Relaxed structures from a DFT study of interstitial As in BP (F-43m)

They can include metastable forms and reference structures, such as a clean host or a free molecule. Learned potentials proposed many of the starting structures, and made any amorphous part.

A periodic cell (AsB27P27, charge -1), relaxed in DD-RSH-CAM:
55
Lattice="-6.8043 0 6.8043 0 6.8043 6.8043 -6.8043 6.8043 0" pbc="T T T"
B -2.35 4.585 2.255
B -4.401 6.722 2.325
B -0.316 2.395 2.387
P -3.455 3.422 3.389
P -5.695 5.709 3.355
P -8.043 7.947 3.407
B -2.309 2.268 4.517
B -4.597 4.547 4.53
B -6.846 6.823 4.501
B -2.311 6.767 4.521
B -4.565 9.05 4.513
P -7.947 5.66 5.639
P -3.44 5.664 5.64
P -10.171 7.925 5.602
P -5.704 7.938 5.639
P -7.952 10.212 5.627
P -5.687 3.353 5.702
B -0.207 6.622 6.649
B -11.061 9.176 6.682
B -6.837 4.529 6.815
B -2.244 4.578 6.768
B -9.08 6.793 6.776
B -4.575 6.801 6.78
B -6.831 9.075 6.781
B -2.343 9.083 6.78
B -4.577 11.349 6.785
As -6.574 1.482 7.502
P -10.233 5.661 7.898
P -5.693 5.665 7.912
P -7.951 7.937 7.911
P -3.455 7.943 7.908
P -5.705 10.214 7.912
P -10.097 10.295 7.888
P -7.993 12.458 7.907
P -8.082 3.495 7.951
P -11.483 8.368 8.332
B -4.548 4.522 9.03
B -2.322 6.803 9.05
B -6.826 6.797 9.058
B -9.047 9.081 9.071
B -4.576 9.082 9.062
B -6.824 11.363 9.051
P -12.499 10.147 10.123
P -7.963 5.66 10.178
P -5.701 7.938 10.187
P -7.926 10.212 10.194
P -10.247 12.464 10.177
P -10.156 7.905 10.251
B -6.795 4.501 11.289
B -4.565 6.81 11.33
B -6.829 9.047 11.344
B -9.097 11.334 11.32
P -8.049 7.898 12.386
P -10.261 10.207 12.433
P -12.513 12.458 12.426

A periodic cell (AsB27P27, charge -3), relaxed in DD-RSH-CAM:
55
Lattice="-6.8043 0 6.8043 0 6.8043 6.8043 -6.8043 6.8043 0" pbc="T T T"
B -2.197 2.168 0.144
B -4.609 4.595 0.218
B -0.026 2.22 2.244
B -2.264 4.532 2.291
B -4.554 6.8 2.28
P -3.409 3.383 3.388
P -5.692 5.667 3.369
P -7.937 7.907 3.363
B -8.826 4.776 4.152
B -4.727 8.859 4.318
B -4.551 4.528 4.519
B -9.068 9.048 4.519
B -6.781 11.293 4.513
B -6.827 6.772 4.557
P -5.685 3.386 5.636
P -7.976 5.626 5.634
P -3.404 5.667 5.635
P -10.211 7.919 5.638
P -5.69 7.917 5.631
P -7.936 10.19 5.635
P -9.791 3.78 6.517
B -4.542 2.253 6.782
B -6.828 4.495 6.787
B -2.268 4.526 6.781
B -9.107 6.774 6.795
B -4.538 6.799 6.778
B -6.8 9.068 6.788
P -5.677 5.646 7.88
P -12.487 7.908 7.894
P -7.954 7.928 7.892
P -3.405 7.917 7.909
P -10.215 10.189 7.881
P -5.695 10.19 7.941
P -7.916 12.481 7.871
P -7.896 3.348 7.977
P -10.242 5.726 8.007
B -4.538 4.511 9.032
B -6.809 6.786 9.043
B -2.251 6.85 8.981
B -6.778 11.332 9.018
B -9.093 9.066 9.05
B -4.545 9.051 9.064
P -10.161 12.57 10.032
P -10.245 7.896 10.136
P -12.56 10.13 10.087
P -7.89 10.221 10.073
P -7.929 5.662 10.201
P -5.677 7.921 10.184
B -9.094 6.817 11.326
B -6.831 9.087 11.31
B -11.31 13.579 11.301
As -10.454 10.465 11.374
P -7.962 7.962 12.438
P -12.393 12.391 12.425
B -6.783 6.771 13.538

A periodic cell (AsB27P27, charge -2, net moment 1 μB), relaxed in DD-RSH-CAM:
55
Lattice="-6.8043 0 6.8043 0 6.8043 6.8043 -6.8043 6.8043 0" pbc="T T T"
B -2.195 2.167 0.128
B -4.622 4.614 0.252
B -0.027 2.217 2.236
B -2.26 4.534 2.295
B -4.548 6.816 2.284
P -3.406 3.385 3.383
P -5.685 5.665 3.374
P -7.941 7.914 3.364
B -4.69 8.876 4.312
B -4.545 4.525 4.516
B -6.825 6.773 4.546
B -9.071 9.051 4.517
B -6.787 11.296 4.511
P -5.68 3.385 5.63
P -7.981 5.612 5.628
P -3.4 5.664 5.629
P -10.208 7.919 5.634
P -5.683 7.916 5.621
P -7.936 10.191 5.631
P -9.786 3.798 6.57
B -4.543 2.251 6.774
B -6.821 4.496 6.779
B -2.264 4.529 6.773
B -9.1 6.774 6.789
B -4.534 6.798 6.768
B -6.795 9.068 6.777
P -5.677 5.65 7.868
P -12.483 7.911 7.891
P -7.94 7.918 7.88
P -3.409 7.916 7.904
P -10.212 10.193 7.877
P -7.918 12.478 7.873
P -7.89 3.356 7.974
P -10.238 5.738 8.022
P -5.7 10.186 7.951
B -4.544 4.522 9.011
B -6.802 6.783 9.04
B -2.248 6.851 8.983
B -9.077 9.056 9.022
B -6.786 11.328 9.024
B -4.542 9.049 9.063
P -10.167 12.561 10.033
P -10.217 7.902 10.137
P -12.562 10.14 10.079
P -7.89 10.197 10.074
P -7.922 5.661 10.199
P -5.67 7.913 10.18
B -8.892 11.485 10.982
B -9.082 6.812 11.321
B -6.82 9.075 11.302
B -11.309 13.58 11.301
As -10.563 10.531 11.462
P -7.955 7.955 12.436
P -12.402 12.398 12.434
B -6.784 6.776 13.541

A periodic cell (AsB27P27, net moment 1 μB), relaxed in HSE06:
55
Lattice="-6.8043 0 6.8043 0 6.8043 6.8043 -6.8043 6.8043 0" pbc="T T T"
B -2.329 4.575 2.266
B -0.214 2.396 2.364
B -4.408 6.713 2.363
P -3.443 3.425 3.39
P -5.695 5.696 3.378
P -8 7.949 3.399
B -2.295 2.287 4.523
B -4.577 4.555 4.53
B -2.315 6.749 4.507
B -6.829 6.828 4.515
B -4.552 9.065 4.528
P -7.947 5.68 5.644
P -3.436 5.668 5.648
P -10.187 7.945 5.633
P -7.943 10.222 5.639
P -5.688 3.395 5.673
P -5.693 7.949 5.65
B -0.234 6.606 6.628
B -11.127 9.205 6.731
B -6.829 4.552 6.805
B -2.244 4.579 6.776
B -9.075 6.815 6.786
B -4.563 6.811 6.787
B -6.821 9.086 6.789
B -2.34 9.087 6.775
B -4.571 11.363 6.793
As -6.568 1.504 7.349
P -8.053 3.49 7.931
P -10.216 5.674 7.898
P -5.686 5.678 7.916
P -7.943 7.949 7.918
P -3.445 7.953 7.913
P -5.695 10.224 7.919
P -10.103 10.304 7.904
P -7.994 12.46 7.919
P -11.587 8.341 8.4
B -4.533 4.55 9.043
B -6.818 6.808 9.059
B -2.307 6.819 9.053
B -9.05 9.088 9.073
B -4.566 9.09 9.064
B -6.82 11.366 9.055
P -7.951 5.663 10.175
P -5.696 7.949 10.185
P -12.476 10.195 10.162
P -7.933 10.226 10.193
P -10.235 12.489 10.189
P -10.149 7.911 10.262
B -6.795 4.521 11.304
B -4.565 6.829 11.338
B -6.833 9.061 11.326
B -9.092 11.352 11.325
P -8.077 7.899 12.348
P -10.251 10.226 12.442
P -12.506 12.468 12.431

A periodic cell (AsB27P27, net moment 1 μB), relaxed in DD-RSH-CAM:
55
Lattice="-6.8043 0 6.8043 0 6.8043 6.8043 -6.8043 6.8043 0" pbc="T T T"
B -2.328 4.574 2.265
B -0.205 2.396 2.366
B -4.413 6.713 2.362
P -3.442 3.424 3.39
P -5.696 5.694 3.378
P -7.998 7.949 3.397
B -2.295 2.287 4.523
B -4.576 4.555 4.529
B -2.316 6.748 4.508
B -6.829 6.828 4.514
B -4.551 9.066 4.532
P -7.949 5.681 5.643
P -3.436 5.666 5.648
P -10.191 7.944 5.634
P -7.944 10.221 5.64
P -5.691 3.396 5.669
P -5.693 7.948 5.651
B -0.229 6.604 6.627
B -4.334 2.398 6.731
B -6.828 4.555 6.803
B -2.246 4.576 6.778
B -9.077 6.815 6.787
B -4.563 6.811 6.787
B -6.821 9.086 6.79
B -2.338 9.086 6.775
B -4.571 11.362 6.793
As -6.564 1.509 7.337
P -8.049 3.488 7.929
P -10.219 5.675 7.898
P -5.686 5.679 7.915
P -7.945 7.949 7.918
P -3.444 7.952 7.912
P -5.695 10.223 7.919
P -10.107 10.299 7.904
P -7.993 12.46 7.917
P -11.592 8.354 8.424
B -4.533 4.55 9.044
B -6.819 6.808 9.059
B -2.304 6.819 9.051
B -9.052 9.087 9.073
B -4.566 9.09 9.064
B -6.819 11.366 9.054
P -7.95 5.662 10.175
P -5.696 7.949 10.184
P -12.474 10.198 10.167
P -7.934 10.226 10.19
P -10.233 12.489 10.187
P -10.149 7.911 10.263
B -6.796 4.52 11.305
B -4.565 6.828 11.336
B -6.835 9.062 11.323
B -9.091 11.352 11.324
P -8.076 7.899 12.346
P -10.249 10.226 12.442
P -12.504 12.467 12.429
